Relaxed structures: TiPt

Films of TiPt with (110) faces were cut to different thicknesses. Each has the bulk's composition, and bare surfaces. The in-plane lattice was held at the bulk's, and all atoms relaxed.

The (110) surface of TiPt (Pmma), 4.7 Å film, relaxed in r2SCAN:
8
Lattice="5.3666 0 0 0 4.8554 0 0 0 16.5254" pbc="T T F"
Pt 4.375 1.214 6.839
Pt 2.562 3.642 6.839
Ti 1.681 1.214 7.306
Ti 5.257 3.642 7.306
Ti 4.364 1.214 9.22
Ti 2.574 3.642 9.22
Pt 1.692 1.214 9.686
Pt 5.246 3.642 9.686

The (110) surface of TiPt (Pmma), 4.7 Å film, relaxed in PBEsol:
8
Lattice="5.33 0 0 0 4.8258 0 0 0 16.5254" pbc="T T F"
Pt 4.323 1.206 6.843
Pt 2.567 3.619 6.843
Ti 1.657 1.206 7.309
Ti 5.233 3.619 7.309
Ti 4.322 1.206 9.217
Ti 2.568 3.619 9.217
Pt 1.658 1.206 9.683
Pt 5.232 3.619 9.682

The (110) surface of TiPt (Pmma), 5.9 Å film, relaxed in r2SCAN:
10
Lattice="5.3666 0 0 0 4.8554 0 0 0 17.7005" pbc="T T F"
Ti 2.188 1.006 6.594
Pt 4.822 1.306 6.582
Ti 0.167 3.689 7.472
Pt 2.803 3.571 7.705
Ti 3.823 1.093 8.85
Pt 1.14 1.655 8.85
Pt 4.844 3.571 9.995
Ti 2.113 3.689 10.228
Ti 0.092 1.006 11.107
Pt 2.825 1.306 11.119

The (110) surface of TiPt (Pmma), 5.9 Å film, relaxed in PBEsol:
10
Lattice="5.33 0 0 0 4.8258 0 0 0 17.7005" pbc="T T F"
Ti 2.196 0.987 6.612
Pt 4.806 1.335 6.596
Ti 0.184 3.694 7.488
Pt 2.811 3.516 7.701
Ti 3.797 1.057 8.85
Pt 1.132 1.639 8.85
Pt 4.783 3.516 10
Ti 2.08 3.694 10.212
Ti 0.069 0.987 11.089
Pt 2.788 1.335 11.104

The (110) surface of TiPt (Pmma), 7.1 Å film, relaxed in r2SCAN:
12
Lattice="5.3666 0 0 0 4.8554 0 0 0 18.8756" pbc="T T F"
Pt 4.511 0.761 6.581
Ti 1.833 0.71 6.801
Ti 5.337 3.163 7.24
Pt 2.651 3.253 7.454
Ti 4.031 0.79 8.973
Pt 1.229 1.58 9.134
Pt 4.443 3.276 9.742
Ti 1.641 4.065 9.902
Pt 3.021 1.603 11.422
Ti 0.336 1.692 11.635
Ti 3.839 4.146 12.075
Pt 1.161 4.095 12.294

The (110) surface of TiPt (Pmma), 7.1 Å film, relaxed in PBEsol:
12
Lattice="5.33 0 0 0 4.8258 0 0 0 18.8756" pbc="T T F"
Pt 4.584 0.889 6.655
Ti 1.949 0.722 6.758
Ti 0.055 3.274 7.297
Pt 2.719 3.226 7.492
Ti 3.953 0.814 9.007
Pt 1.198 1.559 9.083
Pt 4.435 3.267 9.793
Ti 1.681 4.011 9.869
Pt 2.914 1.6 11.384
Ti 0.249 1.552 11.578
Ti 3.684 4.104 12.118
Pt 1.049 3.937 12.22

The (110) surface of TiPt (Pmma), 8.2 Å film, relaxed in r2SCAN:
14
Lattice="5.3666 0 0 0 4.8554 0 0 0 20.0508" pbc="T T F"
Ti 2.097 0.934 6.645
Pt 4.749 1.261 6.572
Ti 0.098 3.611 7.38
Pt 2.794 3.511 7.601
Ti 3.853 1.049 8.848
Pt 1.129 1.687 8.877
Pt 4.532 3.492 10.025
Ti 1.849 4.006 10.025
Ti 5.212 1.049 11.203
Pt 2.569 1.687 11.174
Pt 0.904 3.511 12.45
Ti 3.6 3.611 12.671
Ti 1.601 0.934 13.406
Pt 4.316 1.261 13.479

The (110) surface of TiPt (Pmma), 8.2 Å film, relaxed in PBEsol:
14
Lattice="5.33 0 0 0 4.8258 0 0 0 20.0508" pbc="T T F"
Pt 4.747 1.295 6.6
Ti 2.119 0.914 6.664
Ti 0.127 3.634 7.415
Pt 2.812 3.462 7.622
Ti 3.831 1.019 8.863
Pt 1.126 1.665 8.879
Pt 4.501 3.448 10.025
Ti 1.836 3.986 10.025
Ti 5.172 1.019 11.187
Pt 2.546 1.665 11.172
Pt 0.861 3.462 12.428
Ti 3.546 3.634 12.636
Ti 1.553 0.914 13.387
Pt 4.256 1.295 13.451
